Relaxed structures: LiEuH3

In LiEuH3, one Li atom in 7 was replaced by Na, Al or Cu. All runs used one cell of 35 atoms, in which the atoms and the lattice relaxed.

LiEuH3 (Pm-3m), spin-polarized, relaxed in PBEsol:
{"group": "Pm-3m", "cell": {"a": 3.653}, "sites": [["Eu", "1b", 0.5, 0.5, 0.5], ["H", "3d", 0, 0, 0.5], ["Li", "1a", 0, 0, 0]]}

LiEuH3 (Pm-3m), spin-polarized, relaxed in r2SCAN:
{"group": "Pm-3m", "cell": {"a": 3.72}, "sites": [["Eu", "1b", 0.5, 0.5, 0.5], ["H", "3d", 0, 0, 0.5], ["Li", "1a", 0, 0, 0]]}

Na substituting for Li in LiEuH3 (Pm-3m), 1 in 7, spin-polarized, relaxed in PBEsol:
{"group": "R-3", "cell": {"a": 13.834, "c": 6.406}, "sites": [["Eu", "3b", 0, 0, 0.5], ["Eu", "18f", 0.0481, 0.2405, 0.1681], ["H", "9d", 0, 0.5, 0.5], ["H", "18f", 0.023, 0.62, 0.8362], ["H", "18f", 0.0247, 0.1269, 0.8199], ["H", "18f", 0.0724, 0.8556, 0.4994], ["Li", "18f", 0.0483, 0.24, 0.6641], ["Na", "3a", 0, 0, 0]]}

Na substituting for Li in LiEuH3 (Pm-3m), 1 in 7, spin-polarized, relaxed in r2SCAN:
{"group": "R-3", "cell": {"a": 14.086, "c": 6.522}, "sites": [["Eu", "3b", 0, 0, 0.5], ["Eu", "18f", 0.0482, 0.2408, 0.1684], ["H", "9d", 0, 0.5, 0.5], ["H", "18f", 0.0226, 0.6198, 0.8358], ["H", "18f", 0.0243, 0.1261, 0.8207], ["H", "18f", 0.0727, 0.8556, 0.4994], ["Li", "18f", 0.0481, 0.2395, 0.665], ["Na", "3a", 0, 0, 0]]}

Al substituting for Li in LiEuH3 (Pm-3m), 1 in 7, spin-polarized, relaxed in PBEsol:
{"group": "R-3", "cell": {"a": 13.763, "c": 6.373}, "sites": [["Al", "3a", 0, 0, 0], ["Eu", "3b", 0, 0, 0.5], ["Eu", "18f", 0.0485, 0.2425, 0.1702], ["H", "9d", 0, 0.5, 0.5], ["H", "18f", 0.023, 0.1137, 0.8403], ["H", "18f", 0.025, 0.6192, 0.8337], ["H", "18f", 0.0702, 0.8579, 0.4999], ["Li", "18f", 0.0489, 0.2401, 0.6646]]}

Al substituting for Li in LiEuH3 (Pm-3m), 1 in 7, spin-polarized, relaxed in r2SCAN:
{"group": "R-3", "cell": {"a": 14.011, "c": 6.485}, "sites": [["Al", "3a", 0, 0, 0], ["Eu", "3b", 0, 0, 0.5], ["Eu", "18f", 0.0487, 0.2433, 0.1707], ["H", "9d", 0, 0.5, 0.5], ["H", "18f", 0.0225, 0.1111, 0.8439], ["H", "18f", 0.0254, 0.6192, 0.8341], ["H", "18f", 0.0699, 0.8579, 0.5003], ["Li", "18f", 0.0492, 0.2404, 0.6639]]}

Cu substituting for Li in LiEuH3 (Pm-3m), 1 in 7, spin-polarized, relaxed in PBEsol:
{"group": "R-3", "cell": {"a": 13.667, "c": 6.327}, "sites": [["Cu", "3a", 0, 0, 0], ["Eu", "3b", 0, 0, 0.5], ["Eu", "18f", 0.0477, 0.2382, 0.1667], ["H", "9d", 0, 0.5, 0.5], ["H", "18f", 0.0231, 0.1152, 0.8391], ["H", "18f", 0.0247, 0.619, 0.8326], ["H", "18f", 0.0709, 0.8577, 0.5001], ["Li", "18f", 0.0479, 0.2387, 0.6657]]}

Cu substituting for Li in LiEuH3 (Pm-3m), 1 in 7, spin-polarized, relaxed in r2SCAN:
{"group": "R-3", "cell": {"a": 13.911, "c": 6.44}, "sites": [["Cu", "3a", 0, 0, 0], ["Eu", "3b", 0, 0, 0.5], ["Eu", "18f", 0.0476, 0.2378, 0.1665], ["H", "9d", 0, 0.5, 0.5], ["H", "18f", 0.0231, 0.1149, 0.8396], ["H", "18f", 0.0248, 0.619, 0.8326], ["H", "18f", 0.0709, 0.8577, 0.5003], ["Li", "18f", 0.0479, 0.2388, 0.6655]]}
